Relaxed structures: In4AlGaSe3S3

Hydrostatic pressure was applied to In4AlGaSe3S3. The atoms and the lattice relaxed at each pressure.

In4AlGaSe3S3 (Cm), relaxed in PBE+D3(BJ) (GPAW):
{"group": "Cm", "cell": {"a": 11.293, "b": 3.899, "c": 13.661, "beta": 110.7}, "sites": [["Al", "2a", 0.3705, 0.5, 0.994], ["Ga", "2a", 0.1092, 0, 0.9869], ["In", "2a", 0.111, 0, 0.3006], ["In", "2a", 0.1166, 0, 0.6771], ["In", "2a", 0.3908, 0.5, 0.7056], ["In", "2a", 0.3925, 0.5, 0.3428], ["S", "2a", 0.1545, 0.5, 0.8928], ["S", "2a", 0.3439, 0, 0.8097], ["S", "2a", 0.3462, 0, 0.0852], ["Se", "2a", 0.1606, 0.5, 0.5618], ["Se", "2a", 0.1642, 0.5, 0.191], ["Se", "2a", 0.34, 0, 0.4526]]}

In4AlGaSe3S3 (Cm), relaxed in LDA (CP2K):
{"group": "Cm", "cell": {"a": 11.123, "b": 3.866, "c": 13.683, "beta": 110.5}, "sites": [["Al", "2a", 0.3723, 0.5, 0.9943], ["Ga", "2a", 0.111, 0, 0.986], ["In", "2a", 0.1101, 0, 0.2992], ["In", "2a", 0.1164, 0, 0.6763], ["In", "2a", 0.3915, 0.5, 0.7077], ["In", "2a", 0.3919, 0.5, 0.3431], ["S", "2a", 0.1547, 0.5, 0.8939], ["S", "2a", 0.3431, 0, 0.8094], ["S", "2a", 0.3447, 0, 0.0841], ["Se", "2a", 0.1618, 0.5, 0.5634], ["Se", "2a", 0.164, 0.5, 0.1914], ["Se", "2a", 0.3385, 0, 0.4511]]}

In4AlGaSe3S3 (Cm), at 1.5 GPa, relaxed in PBE+D3(BJ) (GPAW):
{"group": "Cm", "cell": {"a": 11.453, "b": 3.87, "c": 12.794, "beta": 111.09}, "sites": [["Al", "2a", 0.3708, 0.5, 0.9862], ["Ga", "2a", 0.1112, 0, 0.9918], ["In", "2a", 0.1131, 0, 0.3112], ["In", "2a", 0.1222, 0, 0.6917], ["In", "2a", 0.3842, 0.5, 0.6873], ["In", "2a", 0.3893, 0.5, 0.3373], ["S", "2a", 0.1542, 0.5, 0.8867], ["S", "2a", 0.3492, 0, 0.0885], ["S", "2a", 0.3533, 0, 0.8136], ["Se", "2a", 0.1491, 0.5, 0.5566], ["Se", "2a", 0.1586, 0.5, 0.1883], ["Se", "2a", 0.3449, 0, 0.4609]]}

In4AlGaSe3S3 (Cm), at 1.5 GPa, relaxed in LDA (CP2K):
{"group": "Cm", "cell": {"a": 11.322, "b": 3.845, "c": 12.704, "beta": 110.93}, "sites": [["Al", "2a", 0.3721, 0.5, 0.9863], ["Ga", "2a", 0.1136, 0, 0.9917], ["In", "2a", 0.1133, 0, 0.3128], ["In", "2a", 0.1225, 0, 0.6917], ["In", "2a", 0.3839, 0.5, 0.6858], ["In", "2a", 0.388, 0.5, 0.3371], ["S", "2a", 0.1543, 0.5, 0.8874], ["S", "2a", 0.3482, 0, 0.0882], ["S", "2a", 0.3539, 0, 0.812], ["Se", "2a", 0.148, 0.5, 0.5565], ["Se", "2a", 0.157, 0.5, 0.1891], ["Se", "2a", 0.3453, 0, 0.4613]]}
